Computed properties of MgAuCuSn (F-43m)

This crystal was derived from MgNiCuSn (F-43m) by replacing Ni by Au.

Method
The geometry is from r2SCAN (500 eV cutoff) under symmetry constraints. Values from the hybrid HSE06 follow a separate relaxation.

Computing times, on virtual CPUs of a shared AMD EPYC server
Method | k-points | One run
r2SCAN | 10×10×10 | 19 s on 1 CPU
r2SCAN+rVV10 | 10×10×10 | 15 s on 1 CPU
HSE06 | 8×8×8 | 48 s on 4 CPUs
HSE03 | 8×8×8 | 48 s on 4 CPUs
One run is the wall time to compute the 4-atom cell from scratch, at fixed geometry with those k-points, plus any analysis of its bands, orbitals and charges, which differs between methods.

A machine-learned potential finds that this structure, once disturbed, distorts and gains at least 33 meV per atom. The plasma energy is the unscreened one, from the bands' slopes on the Fermi surface, which was sampled on a fine grid of its own, and not on the k-mesh. It is not the plasmon's energy, which is shifted by transitions between bands. Among metals that have been measured, Drude fits to optical data mostly come within 10% of such values for simple and noble metals. They are up to about 40% lower for transition metals and their compounds, and lower still for strongly correlated ones. Spin-orbit coupling can matter with Au: in tests on metals with 5d elements, it lowered the plasma energy by 5% typically and 17% at most. The product ρλ of resistivity and mean free path follows from the Fermi surface alone, which was sampled on a fine grid of its own, and not on the k-mesh. It assumes one mean free path λ for all electrons, and gives neither ρ nor λ by itself. The smaller it is, the less resistivity a thin film's or wire's surfaces add. As a guide to real films it is rough: among metals that have been measured, fits to resistivity against thickness match it for some, and are larger for most, at times tenfold. Spin-orbit coupling can matter with Au: in tests on W and Pt, it raised ρλ by 10 to 25%. HSE06 tends to make a metal's bands too wide and its moments too large, so a GGA is often nearer to measurement.

Structure
data_MgAuCuSn
_symmetry_space_group_name_H-M 'F-43m'
_symmetry_Int_Tables_number 216
_cell_length_a 6.574
_cell_length_b 6.574
_cell_length_c 6.574
_cell_angle_alpha 90
_cell_angle_beta 90
_cell_angle_gamma 90
loop_
_atom_site_label
_atom_site_fract_x
_atom_site_fract_y
_atom_site_fract_z
Mg1 0 0 0
Au1 0.25 0.25 0.25
Cu1 0.25 0.25 0.75
Sn1 0 0 0.5

Properties
Method | Formation energy (eV/atom) | Volume per atom (Å³) | Drude plasma energy (mean over directions), in eV | Resistivity times mean free path, ρλ (mean over directions), in 10⁻¹⁶ Ω m²
r2SCAN | −0.113 | 17.76 | 6.24 | 13.5
HSE06 | −0.177 | 17.93 | n/a | n/a

It has no band gap in r2SCAN. It has none in HSE06 or HSE03 either.

Stability
At 0 K, r2SCAN finds no imaginary vibration at the zone centre, though PBEsol in a DFT program finds it unstable against strain.